Crystal record: CdSnS2 (P4/nmm)

CdSnS2 was modelled from MgSnO2 (P4/nmm; itself made from SnO by substitution) by replacing Mg by Cd, then replacing O by S.

How was it computed?
Structure relaxed by rev-vdW-DF2 in the program VASP.

Computing times, on virtual CPUs of a shared server
Method | k-points | One run
rev-vdW-DF2 (VASP) | 7×7×3 | 2.7 min on 2 CPUs
rSCAN (VASP) | 7×7×3 | 8.8 min on 1 CPU
One run is the wall time to compute the 8-atom cell from scratch, at fixed geometry with those k-points, plus any analysis of its bands, orbitals and charges, which differs between methods.

A machine-learned potential finds that this structure, once disturbed, distorts and gains at least 97 meV per atom. The density of states is a broadened average over interpolated bands, and can be 20% or more from the value at the Fermi level itself. The formation energy's elemental references include the S8 molecule.

Where are the atoms?
The crystal is tetragonal (P4/nmm). Its primitive cell in POSCAR format:
CdSnS2
1.0
4.9856 0 0
0 4.9856 0
0 0 9.5065
S Cd Sn
4 2 2
Direct
0.5 0.5 0
0 0 0
0.5 0.5 0.5
0 0 0.5
0.5 0 0.5769
0 0.5 0.4231
0 0.5 0.117
0.5 0 0.883

What does the calculation predict?
Property | rev-vdW-DF2
Formation energy (eV/atom) | −0.363
Volume per atom (Å³) | 29.54
Density of states at E_F (states/eV per atom) | 0.21

It has no band gap in rev-vdW-DF2, and the states at the Fermi level are mainly S p.